Relaxed structures: TiMoN2

In TiMoN2, every Ti atom was replaced by Cr or Zr. Each began in the structure of TiMoN2, and the atoms and the lattice relaxed within its symmetry.

TiMoN2 (R-3m), unstable to distortion according to a learned potential, relaxed in PBEsol (VASP):
{"group": "R-3m", "cell": {"a": 2.979, "c": 14.927}, "sites": [["Mo", "3a", 0, 0, 0], ["N", "6c", 0, 0, 0.2453], ["Ti", "3b", 0, 0, 0.5]]}

ZrMoN2 (R-3m), unstable to distortion according to a learned potential, relaxed in PBEsol (VASP):
{"group": "R-3m", "cell": {"a": 3.165, "c": 14.908}, "sites": [["Mo", "3a", 0, 0, 0], ["N", "6c", 0, 0, 0.2515], ["Zr", "3b", 0, 0, 0.5]]}

CrMoN2 (R-3m), held on the lattice of TiMoN2, spin-polarized, relaxed in PBEsol (VASP):
{"group": "R-3m", "cell": {"a": 2.979, "c": 14.927}, "sites": [["Cr", "3b", 0, 0, 0.5], ["Mo", "3a", 0, 0, 0], ["N", "6c", 0, 0, 0.2433]]}
